Cubic Ti6Ga2N from first principles

This crystal was derived from Ti6Ga2O (Fm-3m) by replacing O by N.

Structure relaxed by r2SCAN in our DFT code. Relaxed separately: the hybrid HSE06 (our DFT code), PBEsol (our DFT code) and the machine-learned potential MACE-MPA-0.

Computing times, on virtual CPUs of a shared AMD EPYC server
Method | k-points | One run
r2SCAN (our DFT code) | 7×7×7 | 19 s on 1 CPU
PBEsol (our DFT code) | 7×7×7 | 14 s on 1 CPU
rSCAN (GPAW) | 7×7×7 | not given
HSE06 (our DFT code) | 7×7×7 | 31 s on 6 CPUs
MACE-MPA-0 | n/a | under 1 s on 1 CPU
PBEsol+DMFT (w2dynamics) | 10×10×10 | not given
One run is the wall time to compute the 9-atom cell from scratch, at fixed geometry with those k-points, plus any analysis of its bands, orbitals and charges, which differs between methods. DMFT's k-points and times are for primitive cells, which can have fewer atoms, and one run covers its bands and all the iterations of its loop.

HSE06 tends to make a metal's bands too wide and its moments too large, so a GGA is often nearer to measurement. The density of states is a broadened average over interpolated bands, and can be 20% or more from the value at the Fermi level itself.

The crystal is cubic (Fm-3m). Its primitive cell in fractional coordinates:
a, b, c = 5.733, 5.733, 5.733 Å; α, β, γ = 60°, 60°, 60°
N 0 0 0
Ti 0.7441 0.2559 0.2559
Ti 0.2559 0.7441 0.7441
Ti 0.2559 0.7441 0.2559
Ti 0.7441 0.2559 0.7441
Ti 0.2559 0.2559 0.7441
Ti 0.7441 0.7441 0.2559
Ga 0.25 0.25 0.25
Ga 0.75 0.75 0.75

Method | Formation energy (eV/atom) | Volume per atom (Å³) | Density of states at E_F (states/eV per atom) | Highest phonon at Γ (cm⁻¹)
r2SCAN | −0.751 | 14.81 | 1.26 | n/a
HSE06 | −0.718 | 14.70 | 0.98 | n/a
PBEsol | −0.752 | 14.47 | 1.34 | 591
MACE-MPA-0 | −0.714 | 15.00 | n/a | 372

It has no band gap in r2SCAN, and the states at the Fermi level are mainly Ti d. It has none in HSE06 either. Dynamical mean-field theory (PBEsol+DMFT in w2dynamics; U = 4.6 eV and J = 0.57 eV on Ti d; a static U of 6 eV on N p) describes the paramagnet at 600 K. Such results depend on U and J, and some true Mott insulators stay metals. The paramagnet is a Fermi liquid. It has a mass enhancement of 1.3 and no large unscreened d moment.

At 0 K, r2SCAN finds it unstable against strain.